Computed properties of Pb2Hg2SeSTe2 (Pmm2)

Pb2Hg2SeSTe2 was derived from CdHgSTe (Pmm2; itself made from CdTe by substitution) by making a 1 + 1 superlattice of S and Se (100) planes ({100} on the underlying tetragonal axes), then replacing Cd by Pb.

The geometry is from PBEsol (VASP, 450 eV cutoff) under symmetry constraints. Single-point runs followed with mBJ (VASP). Values from the machine-learned potential SevenNet-0 follow a separate relaxation.

Computing times, on virtual CPUs of a shared server
Method | k-points | One run
PBEsol (VASP) | 9×6×4 | 5.7 min on 2 CPUs
mBJ (VASP) | 9×6×4 | 5 min on 2 CPUs
SevenNet-0 | n/a | under 1 s on 1 CPU
One run is the wall time to compute the 8-atom cell from scratch, at fixed geometry with those k-points, plus any analysis of its bands, orbitals and charges, which differs between methods.

A machine-learned potential finds that this structure, once disturbed, distorts and gains at least 50 meV per atom. Spin-orbit coupling is left out of the properties listed below, though the crystal holds Hg, Pb and Te. The formation energy's elemental references include the S8 molecule.

The crystal is orthorhombic (Pmm2). Its primitive cell in extended XYZ format, in Å:
8
Lattice="-4.8507 0 0 0 -6.6068 0 0 0 8.8728" pbc="T T T"
Se -2.425 -4.791 0
S -2.425 -4.836 4.436
Pb 0 -6.442 0
Pb 0 -6.313 4.436
Te 0 -1.918 2.278
Te 0 -1.918 6.595
Hg -2.425 -3.409 2.307
Hg -2.425 -3.409 6.566

At 0 K, SevenNet-0 finds almost no stiffness against one strain.

Property | Method and value
Band gap (eV) | PBEsol gives 0.00, mBJ gives 0.64
Formation energy (eV/atom) | PBEsol gives −0.138, SevenNet-0 gives −0.263
Volume per atom (Å³) | PBEsol gives 35.54, SevenNet-0 gives 37.45
Harmonic-mean electron mass (m_e) | mBJ gives 0.287
Harmonic-mean hole mass (m_e) | mBJ gives 0.72

It has no band gap in PBEsol. Local-orbital PBE+D3(BJ) in the program CP2K has no result, as its relaxation didn't settle in 14 steps.